Relaxed structures: BiVO4

In BiVO4, every V atom was replaced by As, Nb, Sb or Ta. Each began in the structure of BiVO4, and the atoms and the lattice relaxed within its symmetry.

BiVO4 (I41/a), relaxed in AM05 (VASP):
{"group": "I4_1/a", "origin": 2, "cell": {"a": 5.12, "c": 11.585}, "sites": [["Bi", "4b", 0, 0.25, 0.625], ["O", "16f", 0.1406, 0.0003, 0.7957], ["V", "4a", 0, 0.25, 0.125]]}

BiAsO4 (I41/a), relaxed in AM05 (VASP):
{"group": "I4_1/a", "origin": 2, "cell": {"a": 5.108, "c": 11.663}, "sites": [["As", "4a", 0, 0.25, 0.125], ["Bi", "4b", 0, 0.25, 0.625], ["O", "16f", 0.1438, 0.003, 0.2034]]}

BiNbO4 (I41/a), relaxed in AM05 (VASP):
{"group": "I4_1/a", "origin": 2, "cell": {"a": 5.326, "c": 11.306}, "sites": [["Bi", "4b", 0, 0.25, 0.625], ["Nb", "4a", 0, 0.25, 0.125], ["O", "16f", 0.1732, 0.0046, 0.2141]]}

BiSbO4 (I41/a), unstable to distortion according to a learned potential, relaxed in AM05 (VASP):
{"group": "I4_1/a", "origin": 2, "cell": {"a": 5.336, "c": 11.401}, "sites": [["Bi", "4a", 0, 0.25, 0.125], ["O", "16f", 0.1814, 0.0047, 0.7143], ["Sb", "4b", 0, 0.25, 0.625]]}

BiSbO4 (I41/a), unstable to distortion according to a learned potential, relaxed in r2SCAN+rVV10 (our DFT code):
{"group": "I4_1/a", "origin": 2, "cell": {"a": 5.319, "c": 11.423}, "sites": [["Bi", "4b", 0, 0.25, 0.625], ["O", "16f", 0.1771, 0.0039, 0.2128], ["Sb", "4a", 0, 0.25, 0.125]]}

BiSbO4 (I41/a), unstable to distortion according to a learned potential, relaxed in LDA (CP2K):
{"group": "I4_1/a", "origin": 2, "cell": {"a": 5.319, "c": 11.343}, "sites": [["Bi", "4b", 0, 0.25, 0.625], ["O", "16f", 0.1838, 0.494, 0.2154], ["Sb", "4a", 0, 0.25, 0.125]]}

BiTaO4 (I41/a), unstable to distortion according to a learned potential, relaxed in HSE06 (our DFT code):
{"group": "I4_1/a", "origin": 2, "cell": {"a": 5.32, "c": 11.327}, "sites": [["Bi", "4b", 0, 0.25, 0.625], ["O", "16f", 0.1707, 0.0067, 0.2131], ["Ta", "4a", 0, 0.25, 0.125]]}

BiTaO4 (I41/a), unstable to distortion according to a learned potential, relaxed in AM05 (VASP):
{"group": "I4_1/a", "origin": 2, "cell": {"a": 5.316, "c": 11.258}, "sites": [["Bi", "4a", 0, 0.25, 0.125], ["O", "16f", 0.174, 0.4926, 0.7146], ["Ta", "4b", 0, 0.25, 0.625]]}

BiTaO4 (I41/a), unstable to distortion according to a learned potential, relaxed in r2SCAN+rVV10 (our DFT code):
{"group": "I4_1/a", "origin": 2, "cell": {"a": 5.307, "c": 11.244}, "sites": [["Bi", "4b", 0, 0.25, 0.625], ["O", "16f", 0.1743, 0.4917, 0.2146], ["Ta", "4a", 0, 0.25, 0.125]]}

BiSbO4 (I41/a), held on the lattice of BiVO4, relaxed in HSE06 (our DFT code):
{"group": "I4_1/a", "origin": 2, "cell": {"a": 5.11, "c": 11.634}, "sites": [["Bi", "4b", 0, 0.25, 0.625], ["O", "16f", 0.1784, 0.0019, 0.2134], ["Sb", "4a", 0, 0.25, 0.125]]}

BiSbO4 (I41/a), held on the lattice of BiVO4, relaxed in PBEsol (our DFT code):
{"group": "I4_1/a", "origin": 2, "cell": {"a": 5.107, "c": 11.576}, "sites": [["Bi", "4b", 0, 0.25, 0.625], ["O", "16f", 0.1837, 0.0033, 0.2158], ["Sb", "4a", 0, 0.25, 0.125]]}

BiSbO4 (I41/a), held on the lattice of BiVO4, relaxed in r2SCAN (our DFT code):
{"group": "I4_1/a", "origin": 2, "cell": {"a": 5.121, "c": 11.622}, "sites": [["Bi", "4b", 0, 0.25, 0.625], ["O", "16f", 0.1796, 0.0022, 0.214], ["Sb", "4a", 0, 0.25, 0.125]]}

BiSbO4 (I41/a), held on the lattice of BiVO4, relaxed in AM05 (VASP):
{"group": "I4_1/a", "origin": 2, "cell": {"a": 5.12, "c": 11.586}, "sites": [["Bi", "4b", 0, 0.25, 0.625], ["O", "16f", 0.1844, 0.4967, 0.2161], ["Sb", "4a", 0, 0.25, 0.125]]}

BiSbO4 (I41/a), held on the lattice of BiVO4, relaxed in r2SCAN+rVV10 (our DFT code):
{"group": "I4_1/a", "origin": 2, "cell": {"a": 5.107, "c": 11.566}, "sites": [["Bi", "4b", 0, 0.25, 0.625], ["O", "16f", 0.1807, 0.0028, 0.2148], ["Sb", "4a", 0, 0.25, 0.125]]}
